Computed properties of Ga5N4As (I-4m2)

Ga5N4As was derived from In5P4As (I-4m2; itself made from InP by substitution) by replacing In by Ga, then replacing P by N.

Method
PBE: plane-wave DFT (VASP), gave the structure
PET-MAD-S 1.6: machine-learned potential, relaxed for itself

Computing times, on virtual CPUs of a shared server
Method | k-points | One run
PBE (VASP) | 9×9×9 | 3.2 min on 2 CPUs
PET-MAD-S 1.6 | n/a | under 1 s on 1 CPU
One run is the wall time to compute the 10-atom cell from scratch, at fixed geometry with those k-points, plus any analysis of its bands, orbitals and charges, which differs between methods.

The density of states is a broadened average over interpolated bands, and can be 20% or more from the value at the Fermi level itself.

Structure
The crystal is tetragonal (I-4m2). Its primitive cell in POSCAR format:
Ga5N4As
1.0
0 -3.376 0
-3.376 0 0
1.688 -1.688 -12.0549
N As Ga
4 1 5
Direct
0.0449 0.4551 0.9102
0.4551 0.0449 0.0898
0.8652 0.6348 0.2697
0.6348 0.8652 0.7303
0.25 0.25 0.5
0.68 0.32 0.6401
0.0896 0.9104 0.8209
0.5 0.5 0
0.9104 0.0896 0.1791
0.32 0.68 0.3599

Stability
At 0 K, PET-MAD-S 1.6 finds no imaginary vibration in a supercell of 40 atoms.

Properties
Formation energy (eV/atom): PBE gives −0.252, PET-MAD-S 1.6 gives −0.451
Volume per atom (Å³): PBE gives 13.74, PET-MAD-S 1.6 gives 13.18
Bulk modulus (GPa): PET-MAD-S 1.6 gives 149
Density of states at E_F (states/eV per atom): PBE gives 0.09

It has no band gap in PBE. The tight-binding model GFN1-xTB disagrees on the bulk modulus, giving 85 GPa.